Relaxed structures: Al2CS

In Al2CS, one S atom in 10 was replaced by Cl or As. All runs used one cell of 40 atoms, in which the atoms and the lattice relaxed.

Al2CS (I-42d), relaxed in rVV10 (our DFT code):
{"group": "I-42d", "cell": {"a": 5.061, "c": 9.751}, "sites": [["Al", "8d", 0.1754, 0.75, 0.125], ["C", "4a", 0, 0, 0], ["S", "4b", 0, 0, 0.5]]}

Al2CS (I-42d), relaxed in r2SCAN+rVV10 (our DFT code):
{"group": "I-42d", "cell": {"a": 5.007, "c": 9.664}, "sites": [["Al", "8d", 0.1763, 0.75, 0.125], ["C", "4a", 0, 0, 0], ["S", "4b", 0, 0, 0.5]]}

Cl substituting for S in Al2CS (I-42d), 1 in 10, relaxed in r2SCAN (our DFT code):
{"group": "I-4", "cell": {"a": 11.239, "c": 9.671}, "sites": [["Al", "8g", 0.0201, 0.8656, 0.1252], ["Al", "8g", 0.0352, 0.321, 0.3747], ["Al", "8g", 0.0623, 0.379, 0.8749], ["Al", "8g", 0.0835, 0.8234, 0.6344], ["Al", "8g", 0.2199, 0.2653, 0.1246], ["C", "2a", 0, 0, 0], ["C", "2d", 0, 0.5, 0.75], ["C", "8g", 0.0997, 0.2002, 0.2501], ["C", "8g", 0.1, 0.698, 0.4999], ["Cl", "2b", 0, 0, 0.5], ["S", "2c", 0, 0.5, 0.25], ["S", "8g", 0.0997, 0.1989, 0.7487], ["S", "8g", 0.1008, 0.7009, 0.0008]]}

Cl substituting for S in Al2CS (I-42d), 1 in 10, relaxed in PBEsol (Quantum ESPRESSO):
{"group": "I-4", "cell": {"a": 11.227, "c": 9.66}, "sites": [["Al", "8g", 0.0204, 0.8654, 0.1251], ["Al", "8g", 0.0353, 0.3212, 0.3748], ["Al", "8g", 0.0622, 0.3788, 0.8749], ["Al", "8g", 0.0832, 0.8236, 0.6343], ["Al", "8g", 0.2199, 0.2652, 0.1247], ["C", "2a", 0, 0, 0], ["C", "2d", 0, 0.5, 0.75], ["C", "8g", 0.0995, 0.2002, 0.2501], ["C", "8g", 0.1, 0.6979, 0.4999], ["Cl", "2b", 0, 0, 0.5], ["S", "2c", 0, 0.5, 0.25], ["S", "8g", 0.1, 0.199, 0.7489], ["S", "8g", 0.1008, 0.7009, 0.0007]]}

Cl substituting for S in Al2CS (I-42d), 1 in 10, relaxed in rVV10 (our DFT code):
{"group": "I-4", "cell": {"a": 11.344, "c": 9.744}, "sites": [["Al", "8g", 0.0197, 0.8658, 0.1253], ["Al", "8g", 0.035, 0.3206, 0.3748], ["Al", "8g", 0.0623, 0.3793, 0.8749], ["Al", "8g", 0.084, 0.8229, 0.6346], ["Al", "8g", 0.2196, 0.2656, 0.1245], ["C", "2a", 0, 0, 0], ["C", "2d", 0, 0.5, 0.75], ["C", "8g", 0.0998, 0.2003, 0.25], ["C", "8g", 0.1001, 0.6977, 0.5], ["Cl", "2b", 0, 0, 0.5], ["S", "2c", 0, 0.5, 0.25], ["S", "8g", 0.0996, 0.1988, 0.7487], ["S", "8g", 0.1008, 0.7009, 0.0008]]}

Cl substituting for S in Al2CS (I-42d), 1 in 10, relaxed in r2SCAN+rVV10 (our DFT code):
{"group": "I-4", "cell": {"a": 11.221, "c": 9.655}, "sites": [["Al", "8g", 0.0202, 0.8655, 0.1252], ["Al", "8g", 0.0352, 0.3211, 0.3748], ["Al", "8g", 0.0623, 0.3789, 0.8749], ["Al", "8g", 0.0833, 0.8236, 0.6343], ["Al", "8g", 0.22, 0.2652, 0.1247], ["C", "2a", 0, 0, 0], ["C", "2d", 0, 0.5, 0.75], ["C", "8g", 0.0996, 0.2002, 0.2501], ["C", "8g", 0.1001, 0.698, 0.4999], ["Cl", "2b", 0, 0, 0.5], ["S", "2c", 0, 0.5, 0.25], ["S", "8g", 0.0997, 0.1989, 0.7487], ["S", "8g", 0.1008, 0.7009, 0.0008]]}

As substituting for S in Al2CS (I-42d), 1 in 10, spin-polarized, relaxed in r2SCAN (our DFT code):
{"group": "I-4", "cell": {"a": 11.286, "c": 9.653}, "sites": [["Al", "8g", 0.0209, 0.8654, 0.1258], ["Al", "8g", 0.0348, 0.3209, 0.3754], ["Al", "8g", 0.0618, 0.3787, 0.8751], ["Al", "8g", 0.0824, 0.8301, 0.6237], ["Al", "8g", 0.22, 0.2646, 0.1247], ["As", "2b", 0, 0, 0.5], ["C", "2a", 0, 0, 0], ["C", "2d", 0, 0.5, 0.75], ["C", "8g", 0.0998, 0.2005, 0.2501], ["C", "8g", 0.1012, 0.6951, 0.4992], ["S", "2c", 0, 0.5, 0.25], ["S", "8g", 0.0999, 0.2011, 0.7499], ["S", "8g", 0.1014, 0.701, 0.0005]]}

As substituting for S in Al2CS (I-42d), 1 in 10, spin-polarized, relaxed in PBEsol (Quantum ESPRESSO) (doubtful):
{"group": "I-4", "cell": {"a": 11.263, "c": 9.658}, "sites": [["Al", "8g", 0.0205, 0.8651, 0.1256], ["Al", "8g", 0.0355, 0.321, 0.3751], ["Al", "8g", 0.0623, 0.3788, 0.8752], ["Al", "8g", 0.0816, 0.8317, 0.6257], ["Al", "8g", 0.2211, 0.2654, 0.1242], ["As", "2b", 0, 0, 0.5], ["C", "2a", 0, 0, 0], ["C", "2d", 0, 0.5, 0.75], ["C", "8g", 0.1002, 0.6964, 0.4999], ["C", "8g", 0.1005, 0.2014, 0.2488], ["S", "2c", 0, 0.5, 0.25], ["S", "8g", 0.1002, 0.201, 0.7508], ["S", "8g", 0.1012, 0.7008, 0.0004]]}

As substituting for S in Al2CS (I-42d), 1 in 10, spin-polarized, relaxed in rVV10 (our DFT code):
{"group": "I-4", "cell": {"a": 11.385, "c": 9.736}, "sites": [["Al", "8g", 0.0205, 0.8654, 0.1257], ["Al", "8g", 0.0348, 0.3206, 0.3752], ["Al", "8g", 0.0622, 0.3791, 0.8752], ["Al", "8g", 0.0824, 0.8307, 0.6244], ["Al", "8g", 0.2201, 0.2651, 0.1244], ["As", "2b", 0, 0, 0.5], ["C", "2a", 0, 0, 0], ["C", "2d", 0, 0.5, 0.75], ["C", "8g", 0.1, 0.201, 0.2495], ["C", "8g", 0.1008, 0.6957, 0.4995], ["S", "2c", 0, 0.5, 0.25], ["S", "8g", 0.1001, 0.2012, 0.7504], ["S", "8g", 0.1014, 0.7008, 0.0005]]}

As substituting for S in Al2CS (I-42d), 1 in 10, spin-polarized, relaxed in r2SCAN+rVV10 (our DFT code):
{"group": "I-4", "cell": {"a": 11.269, "c": 9.634}, "sites": [["Al", "8g", 0.021, 0.8655, 0.126], ["Al", "8g", 0.0349, 0.321, 0.3754], ["Al", "8g", 0.0616, 0.3786, 0.8752], ["Al", "8g", 0.0823, 0.8299, 0.6237], ["Al", "8g", 0.2201, 0.2646, 0.1248], ["As", "2b", 0, 0, 0.5], ["C", "2a", 0, 0, 0], ["C", "2d", 0, 0.5, 0.75], ["C", "8g", 0.0998, 0.2005, 0.2502], ["C", "8g", 0.1012, 0.6949, 0.4992], ["S", "2c", 0, 0.5, 0.25], ["S", "8g", 0.0998, 0.2011, 0.7497], ["S", "8g", 0.1015, 0.701, 0.0006]]}

As substituting for S in Al2CS (I-42d), 1 in 10, spin-polarized, relaxed in HSE06 (our DFT code):
{"group": "I-4", "cell": {"a": 11.282, "c": 9.633}, "sites": [["Al", "8g", 0.0208, 0.8658, 0.1263], ["Al", "8g", 0.0348, 0.3209, 0.3754], ["Al", "8g", 0.0611, 0.3784, 0.8753], ["Al", "8g", 0.0831, 0.8287, 0.6235], ["Al", "8g", 0.2195, 0.2646, 0.1249], ["As", "2b", 0, 0, 0.5], ["C", "2a", 0, 0, 0], ["C", "2d", 0, 0.5, 0.75], ["C", "8g", 0.0997, 0.2002, 0.2507], ["C", "8g", 0.1014, 0.6942, 0.499], ["S", "2c", 0, 0.5, 0.25], ["S", "8g", 0.0997, 0.2009, 0.7491], ["S", "8g", 0.1017, 0.7013, 0.0009]]}
